Relaxed structures: Ru2NiSi6

Films of Ru2NiSi6 with (100) faces were cut to different thicknesses. Each has the bulk's composition, and bare surfaces. Indices refer to the conventional cell of the ordered crystal (Immm). The in-plane lattice was held at the bulk's, and all atoms relaxed.

The (100) surface of Ru2NiSi6 (Immm), 3.9 Å film, relaxed in PBE:
18
Lattice="11.1391 0 0 0 6.0296 0 0 0 14.9254" pbc="T T F"
Ni 5.57 3.015 6.332
Si 0 1.174 6.502
Si 0 4.856 6.502
Si 3.685 1.733 6.625
Si 7.454 1.733 6.625
Si 3.685 4.296 6.625
Si 7.454 4.296 6.625
Ru 1.614 3.015 6.663
Ru 9.525 3.015 6.663
Ru 3.956 0 8.262
Ru 7.184 0 8.262
Si 1.884 1.281 8.3
Si 9.255 1.281 8.3
Si 1.884 4.748 8.3
Si 9.255 4.748 8.3
Si 5.57 1.841 8.423
Si 5.57 4.188 8.423
Ni 0 0 8.593

The (100) surface of Ru2NiSi6 (Immm), 5.8 Å film, relaxed in PBE:
27
Lattice="11.1391 0 0 0 6.0296 0 0 0 16.8507" pbc="T T F"
Si 0 1.187 6.382
Si 0 4.842 6.382
Ru 1.575 3.015 6.465
Ru 9.564 3.015 6.465
Si 3.62 1.727 6.645
Si 7.519 1.727 6.645
Si 3.62 4.303 6.645
Si 7.519 4.303 6.645
Ni 5.57 3.015 6.661
Ni 0 0 8.425
Ru 3.631 0 8.425
Ru 7.508 0 8.425
Si 5.57 1.507 8.425
Si 1.692 1.632 8.425
Si 9.447 1.632 8.425
Si 1.692 4.398 8.425
Si 9.447 4.398 8.425
Si 5.57 4.523 8.425
Si 3.62 1.727 10.206
Si 7.519 1.727 10.206
Ni 5.57 3.015 10.19
Si 3.62 4.303 10.206
Si 7.519 4.303 10.206
Ru 1.575 3.015 10.386
Ru 9.564 3.015 10.386
Si 0 1.187 10.468
Si 0 4.842 10.468

The (100) surface of Ru2NiSi6 (Immm), 7.7 Å film, relaxed in PBE:
36
Lattice="11.1391 0 0 0 6.0296 0 0 0 18.7761" pbc="T T F"
Ni 5.57 3.015 6.444
Si 0 1.174 6.501
Si 0 4.855 6.501
Si 3.601 1.746 6.575
Si 7.538 1.746 6.575
Ru 1.572 3.015 6.598
Ru 9.567 3.015 6.598
Si 3.601 4.283 6.575
Si 7.538 4.283 6.575
Ru 3.911 0 8.295
Ru 7.228 0 8.295
Si 5.57 1.742 8.356
Si 5.57 4.287 8.356
Si 1.831 1.473 8.453
Si 9.308 1.473 8.453
Si 1.831 4.556 8.453
Si 9.308 4.556 8.453
Ni 0 0 8.555
Ni 5.57 3.015 10.221
Si 3.739 1.541 10.323
Si 7.4 1.541 10.323
Si 3.739 4.488 10.323
Si 7.4 4.488 10.323
Si 0 1.273 10.42
Si 0 4.757 10.42
Ru 1.658 3.015 10.481
Ru 9.481 3.015 10.481
Ru 3.998 0 12.178
Ru 7.141 0 12.178
Si 1.969 1.268 12.201
Si 9.17 1.268 12.201
Si 1.969 4.761 12.201
Si 9.17 4.761 12.201
Ni 0 0 12.332
Si 5.57 1.84 12.275
Si 5.57 4.189 12.275
